Tetragonal BeNaAgSiSe4 from first principles

This crystal was derived from BeAg2SiSe4 (I-4) by replacing 50% of the Ag by Na in an ordered pattern.

Structure relaxed by r2SCAN in our DFT code. Also run on that structure: the hybrid HSE06 (our DFT code). Relaxed separately: PBEsol (our DFT code) and the machine-learned potential PET-OMat-S.

Computing times, on virtual CPUs of a shared Intel Xeon server
Method | k-points | One run
r2SCAN (our DFT code) | 6×6×6 | 2.5 min on 1 CPU
PBEsol (our DFT code) | 6×6×6 | 82 s on 1 CPU
SCAN+rVV10 (VASP) | 6×6×6 | not given
r2SCAN+D4 (our DFT code) | 6×6×6 | 1.7 min on 1 CPU
HSE06 (our DFT code) | 3×3×3 | 1.9 min on 1 CPU
DD-RSH-CAM (our DFT code) | 3×3×3 | 2.5 min on 1 CPU
PET-OMat-S | n/a | under 1 s on 1 CPU
One run is the wall time to compute the 8-atom cell from scratch, at fixed geometry with those k-points, plus any analysis of its bands, orbitals and charges, which differs between methods. One run of DD-RSH-CAM (our DFT code) leaves out the run for its permittivity.

The crystal is tetragonal, I-4 (No. 82), with a = 6.150 Å, c = 9.705 Å. Its sites are Be 2b (0, 0, 1/2); Si 2c (0, 1/2, 1/4); Se 8g (0.184, 0.244, 0.376); Na 2a (0, 0, 0); Ag 2d (1/2, 0, 1/4). Na has 4 Se at 2.78 Å; Be has 4 Se at 2.23 Å; Si has 4 Se at 2.29 Å.

Property | Method and value
Band gap (eV) | r2SCAN gives 2.03, HSE06 gives 2.61, PBEsol gives 1.47
Formation energy (eV/atom) | r2SCAN gives −0.706, PBEsol gives −0.565, PET-OMat-S gives −0.595
Volume per atom (Å³) | r2SCAN gives 22.94, PBEsol gives 22.46, PET-OMat-S gives 23.58
Mean static permittivity | r2SCAN gives 8.9, PBEsol gives 9.6
Bulk modulus (GPa) | PBEsol gives 49, PET-OMat-S gives 44
Harmonic-mean electron mass (m_e) | r2SCAN gives 0.195, PBEsol gives 0.164
Harmonic-mean hole mass (m_e) | r2SCAN gives 1.26, PBEsol gives 1.18
Mean electronic permittivity | r2SCAN gives 5.89, PBEsol gives 6.95
Shear modulus (GPa) | PBEsol gives 13, PET-OMat-S gives 13

In r2SCAN the gap is indirect; the valence edge is mainly Se p and Ag d; the conduction edge is mainly Ag s and Se s.

At 0 K, r2SCAN finds no imaginary vibration at the zone centre.